Relaxed structures: TiVO4

The outermost plane of O on both faces of a (010) film of TiVO4 was replaced by S or Se. The film has 24 atoms in its cell. They relaxed, at the in-plane lattice that an earlier step gave it.

A (010) film of TiVO4, about 8 Å thick ({100} on the underlying tetragonal axes), spin-polarized, relaxed in PBEsol:
24
Lattice="9.3701 0 0 0 3.7266 0 0 0 18.6287" pbc="T T F"
O 5.194 3.683 6.237
O 2.966 1.82 6.446
O 6.785 1.82 6.519
O 8.76 3.683 6.461
Ti 4.811 1.82 6.693
V 7.062 3.683 6.826
V 2.418 1.82 8.104
O 0.489 1.82 8.208
Ti 0.092 3.683 8.201
O 2.015 3.683 8.228
O 4.448 1.82 8.437
O 7.367 3.683 8.518
O 2.681 1.82 10.111
O 9.133 3.683 10.192
Ti 4.777 1.82 10.428
O 6.7 1.82 10.401
O 5.174 3.683 10.42
V 7.103 3.683 10.525
V 2.376 1.82 11.803
Ti 0.126 3.683 11.935
O 2.1 3.683 12.11
O 4.075 1.82 12.167
O 7.651 3.683 12.183
O 0.509 1.82 12.392

A (010) film of TiVO4, about 8 Å thick ({100} on the underlying tetragonal axes), spin-polarized, relaxed in r2SCAN (doubtful):
24
Lattice="9.3701 0 0 0 3.7266 0 0 0 18.6287" pbc="T T F"
O 5.166 3.683 6.204
O 8.792 3.683 6.421
O 2.906 1.82 6.462
O 6.73 1.82 6.49
Ti 4.792 1.82 6.639
V 7.126 3.683 6.748
V 2.405 1.82 8.119
O 0.471 1.82 8.211
Ti 0.065 3.683 8.262
O 2.008 3.683 8.286
O 4.492 1.82 8.389
O 7.452 3.683 8.512
O 2.767 1.82 10.117
O 9.177 3.683 10.24
O 6.693 1.82 10.343
Ti 4.75 1.82 10.367
O 5.156 3.683 10.418
V 7.09 3.683 10.51
V 2.44 1.82 11.881
Ti 0.106 3.683 11.99
O 2.045 3.683 12.138
O 4.107 1.82 12.207
O 7.591 3.683 12.167
O 0.481 1.82 12.424

A (010) film of TiVO4, about 8 Å thick ({100} on the underlying tetragonal axes), with S for the outermost O, spin-polarized, relaxed in PBEsol:
24
Lattice="9.3701 0 0 0 3.7266 0 0 0 19.1253" pbc="T T F"
S 5.28 3.683 5.457
O 2.872 1.82 6.661
Ti 4.706 1.82 6.739
O 8.813 3.683 6.712
O 6.703 1.82 6.993
V 7.183 3.683 7.041
V 2.412 1.82 8.368
O 2.01 3.683 8.49
O 0.466 1.82 8.554
O 4.433 1.82 8.561
Ti 0.079 3.683 8.626
O 7.448 3.683 8.801
O 2.763 1.82 10.325
Ti 4.764 1.82 10.499
O 6.695 1.82 10.635
O 5.151 3.683 10.571
O 9.119 3.683 10.564
V 7.097 3.683 10.758
V 2.498 1.82 12.085
O 2.018 3.683 12.133
O 4.128 1.82 12.413
Ti 0.021 3.683 12.386
O 7.557 3.683 12.464
S 0.595 1.82 13.669

A (010) film of TiVO4, about 8 Å thick ({100} on the underlying tetragonal axes), with S for the outermost O, spin-polarized, relaxed in r2SCAN:
24
Lattice="9.3701 0 0 0 3.7266 0 0 0 19.1253" pbc="T T F"
S 5.24 3.683 5.379
O 2.843 1.82 6.666
Ti 4.739 1.82 6.686
O 8.844 3.683 6.687
O 6.649 1.82 6.989
V 7.231 3.683 6.985
V 2.392 1.82 8.337
O 4.459 1.82 8.509
O 2.002 3.683 8.512
O 0.453 1.82 8.563
Ti 0.058 3.683 8.714
O 7.496 3.683 8.803
O 2.81 1.82 10.322
Ti 4.743 1.82 10.411
O 6.687 1.82 10.613
O 5.138 3.683 10.562
O 9.144 3.683 10.617
V 7.077 3.683 10.789
V 2.546 1.82 12.14
O 1.964 3.683 12.137
O 4.159 1.82 12.439
Ti 0.054 3.683 12.439
O 7.528 3.683 12.46
S 0.555 1.82 13.746

A (010) film of TiVO4, about 8 Å thick ({100} on the underlying tetragonal axes), with Se for the outermost O, spin-polarized, relaxed in PBEsol:
24
Lattice="9.3701 0 0 0 3.7266 0 0 0 19.1253" pbc="T T F"
Se 5.299 3.683 5.228
O 2.866 1.82 6.655
Ti 4.697 1.82 6.708
O 8.818 3.683 6.71
O 6.687 1.82 7.001
V 7.198 3.683 7.035
V 2.409 1.82 8.366
O 4.432 1.82 8.549
O 2.009 3.683 8.487
O 0.462 1.82 8.56
Ti 0.077 3.683 8.662
O 7.453 3.683 8.804
O 2.768 1.82 10.321
Ti 4.762 1.82 10.464
O 6.694 1.82 10.638
O 5.147 3.683 10.565
O 9.117 3.683 10.577
V 7.094 3.683 10.759
V 2.513 1.82 12.09
O 2.002 3.683 12.125
O 4.133 1.82 12.416
Ti 0.012 3.683 12.417
O 7.551 3.683 12.47
Se 0.614 1.82 13.897

A (010) film of TiVO4, about 8 Å thick ({100} on the underlying tetragonal axes), with Se for the outermost O, spin-polarized, relaxed in r2SCAN:
24
Lattice="9.3701 0 0 0 3.7266 0 0 0 19.1253" pbc="T T F"
Se 5.244 3.683 5.16
O 2.836 1.82 6.663
Ti 4.729 1.82 6.662
O 8.854 3.683 6.683
O 6.637 1.82 6.981
V 7.246 3.683 6.976
V 2.39 1.82 8.339
O 4.457 1.82 8.498
O 2.003 3.683 8.514
O 0.452 1.82 8.572
Ti 0.059 3.683 8.738
O 7.498 3.683 8.801
O 2.813 1.82 10.324
Ti 4.744 1.82 10.388
O 6.688 1.82 10.611
O 5.137 3.683 10.553
O 9.142 3.683 10.627
V 7.075 3.683 10.787
V 2.561 1.82 12.149
O 1.952 3.683 12.144
O 4.169 1.82 12.442
Ti 0.044 3.683 12.463
O 7.521 3.683 12.462
Se 0.559 1.82 13.965
